Computed properties of TaNbCN (Pmn21)

The starting structure is that of NbN (P6_3/mmc), with 1/2 of the Nb replaced by Ta and 1/2 of the N replaced by C in one ordered arrangement.

We optimised the atoms and lattice with plane-wave r2SCAN in our DFT code, keeping the symmetry. For comparison we relaxed it with PBEsol (our DFT code).

Computing times, on virtual CPUs of a shared AMD EPYC server
Method | k-points | One run
r2SCAN (our DFT code) | 13×8×8 | 2 min on 1 CPU
PBEsol (our DFT code) | 13×8×8 | 92 s on 1 CPU
mBEEF (VASP) | 13×8×8 | not given
revTPSS (VASP) | 13×8×8 | not given
HSE06 (our DFT code) | 11×7×7 | 69 s on 6 CPUs
PBEsol+DMFT (w2dynamics) | 12×6×6 | not given
One run is the wall time to compute the 8-atom cell from scratch, at fixed geometry with those k-points, plus any analysis of its bands, orbitals and charges, which differs between methods. DMFT's k-points and times are for primitive cells, which can have fewer atoms, and one run covers its bands and all the iterations of its loop.

The formation energy's elemental references include diamond-cubic C. The resistivity is only the part that phonons cause in a perfect, ordered crystal, by the Boltzmann equation with harmonic phonons and no thermal expansion. In tests, half of 74 compounds measured 1.1 to 2 times r2SCAN's value, or 1.2 to 2.1 times PBEsol's, in part from their defects. A quarter measured more, carbides often several times as much, and a few about a third less than was computed. Spin-orbit coupling is left out, and can matter with Ta: in tests with Ta, W, Re, Ir and Pt, leaving it out put the resistivity 4 to 36% low. The mean over directions is the inverse of the mean conductivity, and is near a polycrystal's value.

Property | r2SCAN | PBEsol
Formation energy (eV/atom) | −0.958 | −0.945
Volume per atom (Å³) | 10.87 | 10.67
Resistivity from phonons at 300 K (mean over directions), in μΩ cm | 27.3 | 21.3
Bulk modulus (GPa) | n/a | 337

It has no band gap in r2SCAN, and the states at the Fermi level are mainly Ta d and Nb d. It has none in HSE06 either. Dynamical mean-field theory (PBEsol+DMFT in w2dynamics; U = 3.1 eV and J = 0.48 eV on Nb d; a static U of 6 eV on N p) describes the paramagnet at 600 K. Such results depend on U and J, and some true Mott insulators stay metals. The paramagnet is a Fermi liquid. It has a mass enhancement of 1.0 and no large unscreened d moment.

At 0 K, r2SCAN finds no imaginary vibration in a supercell of 128 atoms.

data_TaNbCN
_symmetry_space_group_name_H-M 'Pmn21'
_symmetry_Int_Tables_number 31
_cell_length_a 3.023
_cell_length_b 5.488
_cell_length_c 5.239
_cell_angle_alpha 90
_cell_angle_beta 90
_cell_angle_gamma 90
loop_
_atom_site_label
_atom_site_fract_x
_atom_site_fract_y
_atom_site_fract_z
C1 0 0.2487 0.9996
N1 0 0.7523 0.0005
Nb1 0 0.5061 0.6665
Ta1 0 0.9946 0.3334